Relaxed structures: Fe2NiTe2

In a sheet of Fe2NiTe2, one Fe atom in 8 was replaced by V, Co or Ga. All runs used one cell of 20 atoms, in which the atoms and the in-plane lattice relaxed.

A sheet of Fe2NiTe2, spin-polarized, relaxed in PBEsol:
20
Lattice="5.9365 4.5507 0 -5.9365 4.5507 0 0 0 16.847" pbc="T T F"
Te -1.406 2.275 6.559
Te -4.53 4.551 6.559
Te 1.406 4.551 6.559
Te -1.406 6.826 6.559
Fe 2.165 2.275 7.637
Fe -2.165 4.551 7.637
Fe 3.771 4.551 7.637
Fe 2.165 6.826 7.637
Ni 0 1.138 8.424
Ni 0 3.413 8.424
Ni 0 5.688 8.424
Ni 0 7.964 8.424
Fe -2.165 2.275 9.21
Fe -3.771 4.551 9.21
Fe 2.165 4.551 9.21
Fe -2.165 6.826 9.21
Te 1.406 2.275 10.288
Te -1.406 4.551 10.288
Te 4.53 4.551 10.288
Te 1.406 6.826 10.288

A sheet of Fe2NiTe2, spin-polarized, relaxed in r2SCAN (doubtful):
20
Lattice="6.1625 4.7149 0 -6.1625 4.7149 0 0 0 16.847" pbc="T T F"
Te -1.442 2.357 6.524
Te -4.72 4.715 6.524
Te 1.442 4.715 6.524
Te -1.442 7.072 6.524
Fe 2.173 2.357 7.652
Fe -2.173 4.715 7.652
Fe 3.989 4.715 7.652
Fe 2.173 7.072 7.652
Ni 0 1.179 8.424
Ni 0 3.536 8.424
Ni 0 5.894 8.424
Ni 0 8.251 8.424
Fe -2.173 2.357 9.195
Fe -3.989 4.715 9.195
Fe 2.173 4.715 9.195
Fe -2.173 7.072 9.195
Te 1.442 2.357 10.323
Te -1.442 4.715 10.323
Te 4.72 4.715 10.323
Te 1.442 7.072 10.323

V substituting for Fe in a sheet of Fe2NiTe2, 1 in 8, spin-polarized, relaxed in PBEsol:
20
Lattice="5.9601 4.5437 0 -5.9601 4.5437 0 0 0 16.847" pbc="T T F"
Te -4.578 4.544 6.511
Te -1.448 2.304 6.566
Te 1.409 4.544 6.565
Te -1.448 6.784 6.566
Fe 3.806 4.544 7.612
Fe 2.165 2.267 7.654
Fe -2.293 4.544 7.679
Fe 2.165 6.82 7.654
Ni 0.013 1.139 8.398
Ni -0.028 3.412 8.419
Ni -0.028 5.676 8.419
Ni 0.013 7.949 8.398
Fe -2.155 2.298 9.216
V -3.697 4.544 9.167
Fe 2.19 4.544 9.185
Fe -2.155 6.789 9.216
Te 1.412 2.308 10.299
Te 4.581 4.544 10.262
Te 1.412 6.78 10.299
Te -1.339 4.544 10.385

V substituting for Fe in a sheet of Fe2NiTe2, 1 in 8, spin-polarized, relaxed in r2SCAN (doubtful):
20
Lattice="6.1758 4.7162 0 -6.1758 4.7162 0 0 0 16.847" pbc="T T F"
Te -1.47 2.337 6.528
Te -4.789 4.716 6.512
Te 1.426 4.716 6.535
Te -1.47 7.096 6.528
Fe 2.183 2.353 7.631
Fe -2.191 4.716 7.614
Fe 2.183 7.08 7.631
Fe 3.957 4.716 7.713
Ni 0.005 1.18 8.433
Ni -0.018 3.537 8.421
Ni -0.018 5.896 8.421
Ni 0.005 8.253 8.433
Fe -2.181 2.34 9.188
V -3.87 4.716 9.175
Fe 2.134 4.716 9.208
Fe -2.181 7.093 9.188
Te 1.481 2.34 10.311
Te 4.75 4.716 10.326
Te 1.481 7.093 10.311
Te -1.416 4.716 10.364

Co substituting for Fe in a sheet of Fe2NiTe2, 1 in 8, spin-polarized, relaxed in PBEsol:
20
Lattice="5.9259 4.5349 0 -5.9259 4.5349 0 0 0 16.847" pbc="T T F"
Te -1.387 2.258 6.555
Te -4.536 4.535 6.552
Te 1.384 4.535 6.55
Te -1.387 6.812 6.555
Fe 2.172 2.26 7.629
Fe -2.164 4.535 7.605
Fe 3.731 4.535 7.631
Fe 2.172 6.81 7.629
Ni -0.003 1.132 8.421
Ni -0.004 3.403 8.441
Ni -0.004 5.667 8.441
Ni -0.003 7.938 8.421
Fe -2.159 2.269 9.218
Co -3.728 4.535 9.228
Fe 2.161 4.535 9.217
Fe -2.159 6.801 9.218
Te 1.407 2.231 10.281
Te -1.422 4.535 10.301
Te 4.522 4.535 10.297
Te 1.407 6.839 10.281

Co substituting for Fe in a sheet of Fe2NiTe2, 1 in 8, spin-polarized, relaxed in r2SCAN (doubtful):
20
Lattice="6.1379 4.6998 0 -6.1379 4.6998 0 0 0 16.847" pbc="T T F"
Te -1.432 2.304 6.536
Te -4.729 4.7 6.473
Te 1.449 4.7 6.549
Te -1.432 7.096 6.536
Fe -2.138 4.7 7.559
Fe 2.167 2.299 7.653
Fe 3.921 4.7 7.749
Fe 2.167 7.101 7.653
Ni -0.002 3.521 8.427
Ni -0.002 5.878 8.427
Ni -0.002 1.166 8.46
Ni -0.002 8.233 8.46
Co -3.871 4.7 9.032
Fe -2.168 2.342 9.198
Fe -2.168 7.057 9.198
Fe 2.082 4.7 9.261
Te 1.463 2.285 10.315
Te -1.453 4.7 10.308
Te 1.463 7.115 10.315
Te 4.685 4.7 10.362

Ga substituting for Fe in a sheet of Fe2NiTe2, 1 in 8, spin-polarized, relaxed in PBEsol:
20
Lattice="5.9748 4.5983 0 -5.9748 4.5983 0 0 0 16.847" pbc="T T F"
Te -4.569 4.598 6.529
Te 1.468 4.598 6.524
Te -1.442 2.376 6.572
Te -1.442 6.821 6.572
Fe 3.874 4.598 7.522
Fe 2.186 2.289 7.642
Fe 2.186 6.907 7.642
Fe -2.262 4.598 7.821
Ni 0.006 1.159 8.401
Ni 0.026 3.447 8.396
Ni 0.026 5.75 8.396
Ni 0.006 8.038 8.401
Fe 2.256 4.598 9.085
Fe -2.159 2.278 9.207
Fe -2.159 6.918 9.207
Ga -4.053 4.598 9.363
Te 1.418 2.514 10.334
Te -1.351 4.598 10.264
Te 4.568 4.598 10.259
Te 1.418 6.682 10.334

Ga substituting for Fe in a sheet of Fe2NiTe2, 1 in 8, spin-polarized, relaxed in r2SCAN (doubtful):
20
Lattice="6.2347 4.7485 0 -6.2347 4.7485 0 0 0 16.847" pbc="T T F"
Te 1.43 4.748 6.435
Te -1.483 2.43 6.559
Te -4.781 4.748 6.578
Te -1.483 7.067 6.559
Fe 4.117 4.748 7.546
Fe 2.203 2.489 7.636
Fe 2.203 7.008 7.636
Fe -2.304 4.748 7.846
Ni 0.025 1.205 8.447
Ni 0.016 3.566 8.392
Ni 0.016 5.931 8.392
Ni 0.025 8.292 8.447
Fe 2.269 4.748 9.027
Fe -2.198 2.448 9.196
Fe -2.198 7.049 9.196
Ga -4.204 4.748 9.337
Te 4.737 4.748 10.249
Te 1.473 2.463 10.33
Te -1.337 4.748 10.333
Te 1.473 7.034 10.33
